Relaxed structures: NbMo3

In NbMo3, every Mo atom was replaced by Ta or W. Each began in the structure of NbMo3, and the atoms and the lattice relaxed within its symmetry.

NbMo3 (P4/mmm), relaxed in LDA (GPAW):
{"group": "P4/mmm", "cell": {"a": 4.436, "c": 3.138}, "sites": [["Mo", "1d", 0.5, 0.5, 0.5], ["Mo", "2f", 0, 0.5, 0], ["Nb", "1b", 0, 0, 0.5]]}

NbTa3 (P4/mmm), relaxed in LDA (GPAW):
{"group": "P4/mmm", "cell": {"a": 4.593, "c": 3.254}, "sites": [["Nb", "1b", 0, 0, 0.5], ["Ta", "1d", 0.5, 0.5, 0.5], ["Ta", "2f", 0, 0.5, 0]]}

NbW3 (P4/mmm), relaxed in LDA (GPAW):
{"group": "P4/mmm", "cell": {"a": 4.461, "c": 3.154}, "sites": [["Nb", "1b", 0, 0, 0.5], ["W", "1d", 0.5, 0.5, 0.5], ["W", "2f", 0, 0.5, 0]]}

NbTa3 (P4/mmm), held on the lattice of NbMo3, relaxed in PBEsol (VASP):
{"group": "P4/mmm", "cell": {"a": 4.47, "c": 3.163}, "sites": [["Nb", "1b", 0, 0, 0.5], ["Ta", "1d", 0.5, 0.5, 0.5], ["Ta", "2f", 0, 0.5, 0]]}

NbTa3 (P4/mmm), held on the lattice of NbMo3, relaxed in LDA (GPAW):
{"group": "P4/mmm", "cell": {"a": 4.436, "c": 3.138}, "sites": [["Nb", "1b", 0, 0, 0.5], ["Ta", "1d", 0.5, 0.5, 0.5], ["Ta", "2f", 0, 0.5, 0]]}
